Crystal record: Ca2HfVN4 (P2/m)

This crystal was built from Ca2HfTaN4 (P2/m) by replacing Ta by V.

The geometry is from r2SCAN (our DFT code, 500 eV cutoff) under symmetry constraints. Values from the hybrid HSE06 (our DFT code), PBEsol (our DFT code) and the machine-learned potential MACE-MPA-0 follow a separate relaxation.

Computing times, on virtual CPUs of a shared AMD EPYC server
Method | k-points | One run
r2SCAN (our DFT code) | 7×12×7 | 1.8 min on 1 CPU
r2SCAN (VASP) | 7×12×7 | not given
PBEsol (our DFT code) | 7×12×7 | 68 s on 1 CPU
r2SCAN+rVV10 (our DFT code) | 7×12×7 | 78 s on 1 CPU
HSE06 (our DFT code) | 6×10×6 | 90 s on 4 CPUs
MACE-MPA-0 | n/a | under 1 s on 1 CPU
PBEsol+DMFT (w2dynamics) | 12×6×6 | not given
One run is the wall time to compute the 8-atom cell from scratch, at fixed geometry with those k-points, plus any analysis of its bands, orbitals and charges, which differs between methods. DMFT's k-points and times are for primitive cells, which can have fewer atoms, and one run covers its bands and all the iterations of its loop.

A machine-learned potential finds that this structure, once disturbed, distorts and gains at least 17 meV per atom. HSE06 tends to make a metal's bands too wide and its moments too large, so a GGA is often nearer to measurement. The density of states is a broadened average over interpolated bands, and can be 20% or more from the value at the Fermi level itself. A review of the runs doubts the density of states, band gap, volume per atom and formation energy from r2SCAN (our DFT code), r2SCAN+rVV10 (our DFT code) and HSE06 (our DFT code), as a missing or small moment may come from starting with too little spin, or none.

Property | r2SCAN | HSE06 | PBEsol | MACE-MPA-0
Formation energy (eV/atom) | −1.434 | −1.231 | −1.363 | −1.309
Volume per atom (Å³) | 11.89 | 11.82 | 11.64 | 12.06
Bulk modulus (GPa) | n/a | n/a | 190 | 172
Density of states at E_F (states/eV per atom) | 0.40 | 0.20 | 0.37 | n/a
Shear modulus (GPa) | n/a | n/a | 142 | 121
Debye temperature from elasticity (K) | n/a | n/a | 676 | 630
Highest phonon at Γ (cm⁻¹) | n/a | n/a | 668 | 657

It has no band gap in r2SCAN, and the states at the Fermi level are mainly V d. It has none in HSE06 either. Dynamical mean-field theory (PBEsol+DMFT in w2dynamics; U = 5.8 eV and J = 0.64 eV on V d; a static U of 6 eV on N p) describes the paramagnet at 600 K. Such results depend on U and J, and some true Mott insulators stay metals. The paramagnet is a Fermi liquid. It has a mass enhancement of 1.6 and no large unscreened d moment.

At 0 K, PBEsol finds it unstable, with imaginary vibration at the zone centre (down to 92i cm⁻¹).

{"space_group": "P2/m (No. 10)", "abc_angstrom": [5.458, 3.17, 5.786], "angles": [90, 108.18, 90], "sites": [["N", "2m", 0.2493, 0, 0.7094], ["N", "2n", 0.273, 0.5, 0.2917], ["Ca", "1a", 0, 0, 0], ["Ca", "1e", 0.5, 0.5, 0], ["Hf", "1f", 0, 0.5, 0.5], ["V", "1g", 0.5, 0, 0.5]]}